CaPbCu4O6 (Pmm2)

This crystal was derived from CaCu2O3 (Pmmn) by making a 1 + 1 superlattice of Ca and Pb (100) planes.

Method
r2SCAN: meta-GGA DFT (our DFT code), gave the structure
HSE06: hybrid DFT (our DFT code), relaxed for itself
PBEsol: plane-wave DFT (our DFT code), relaxed for itself
SevenNet-l3i5: machine-learned potential, relaxed for itself

Computing times, on virtual CPUs of a shared AMD EPYC server
Method | k-points | One run
r2SCAN (our DFT code) | 9×8×3 | 2.1 min on 1 CPU
r2SCAN (VASP) | 9×8×3 | not given
PBEsol (our DFT code) | 9×8×3 | 71 s on 1 CPU
LAK (VASP) | 9×8×3 | not given
TM (VASP) | 9×8×3 | not given
HSE06 (our DFT code) | 9×8×3 | 85 s on 6 CPUs
HSE06 (VASP) | 5×5×2 | not given
SevenNet-l3i5 | n/a | under 1 s on 1 CPU
PBEsol+DMFT (w2dynamics) | 10×8×4 | not given
One run is the wall time to compute the 12-atom cell from scratch, at fixed geometry with those k-points, plus any analysis of its bands, orbitals and charges, which differs between methods. DMFT's k-points and times are for primitive cells, which can have fewer atoms, and one run covers its bands and all the iterations of its loop.

HSE06 tends to make a metal's bands too wide and its moments too large, so a GGA is often nearer to measurement. The density of states is a broadened average over interpolated bands, and can be 20% or more from the value at the Fermi level itself.

Structure
data_CaPbCu4O6
_symmetry_space_group_name_H-M 'Pmm2'
_symmetry_Int_Tables_number 25
_cell_length_a 4.013
_cell_length_b 10.567
_cell_length_c 3.714
_cell_angle_alpha 90
_cell_angle_beta 90
_cell_angle_gamma 90
loop_
_atom_site_label
_atom_site_fract_x
_atom_site_fract_y
_atom_site_fract_z
O1 0 0.5 0.8273
O2 0.5 0 0.2716
O3 0 0.1829 0.3954
O4 0.5 0.3436 0.5553
Pb1 0 0 0.9195
Ca1 0.5 0.5 0.0863
Cu1 0 0.3454 0.5921
Cu2 0.5 0.1725 0.4048

Stability
At 0 K, PBEsol finds no imaginary vibration at the zone centre.

Properties
Property | Method and value
Formation energy (eV/atom) | r2SCAN gives −1.161, HSE06 gives −0.908, PBEsol gives −1.046, SevenNet-l3i5 gives −1.022
Volume per atom (Å³) | r2SCAN gives 13.12, HSE06 gives 13.42, PBEsol gives 12.98, SevenNet-l3i5 gives 13.56
Bulk modulus (GPa) | PBEsol gives 70, SevenNet-l3i5 gives 60
Density of states within 0.4 eV of E_F (states/eV per atom) | r2SCAN gives 0.30, HSE06 gives 0.22, PBEsol gives 0.31
Shear modulus (GPa) | PBEsol gives 24, SevenNet-l3i5 gives 22
Debye temperature from elasticity (K) | PBEsol gives 278, SevenNet-l3i5 gives 266

It has no band gap in r2SCAN, and the states at the Fermi level are mainly Cu d and O p. It has none in HSE06 either. Dynamical mean-field theory (PBEsol+DMFT in w2dynamics; U = 9.4 eV and J = 0.98 eV on Cu d; a static U of 8 eV on O p) describes the paramagnet at 600 K. Such results depend on U and J, and a gap is typically 0.6 eV off. The paramagnet is an insulator, whose states are 50% Cu d just below the gap and 76% just above. It has a gap of about 1.5 eV and unscreened d moments of up to 0.8 μB.